Relaxed structures: PbSe

In PbSe, every Pb atom was replaced by Zn, Ge, Sn or Hg. Each began in the structure of PbSe, and the atoms and the lattice relaxed within its symmetry.

ZnSe (Fm-3m), unstable to distortion according to a learned potential, relaxed in LDA (SIESTA):
{"group": "Fm-3m", "cell": {"a": 5.251}, "sites": [["Se", "4a", 0, 0, 0], ["Zn", "4b", 0, 0, 0.5]]}

HgSe (Fm-3m), held on the lattice of PbSe, relaxed in PBEsol (VASP):
{"group": "Fm-3m", "cell": {"a": 6.102}, "sites": [["Hg", "4b", 0, 0, 0.5], ["Se", "4a", 0, 0, 0]]}

HgSe (Fm-3m), held on the lattice of PbSe, relaxed in r2SCAN (VASP):
{"group": "Fm-3m", "cell": {"a": 6.162}, "sites": [["Hg", "4b", 0, 0, 0.5], ["Se", "4a", 0, 0, 0]]}

HgSe (Fm-3m), held on the lattice of PbSe, relaxed in LDA (SIESTA):
{"group": "Fm-3m", "cell": {"a": 6.085}, "sites": [["Hg", "4b", 0, 0, 0.5], ["Se", "4a", 0, 0, 0]]}
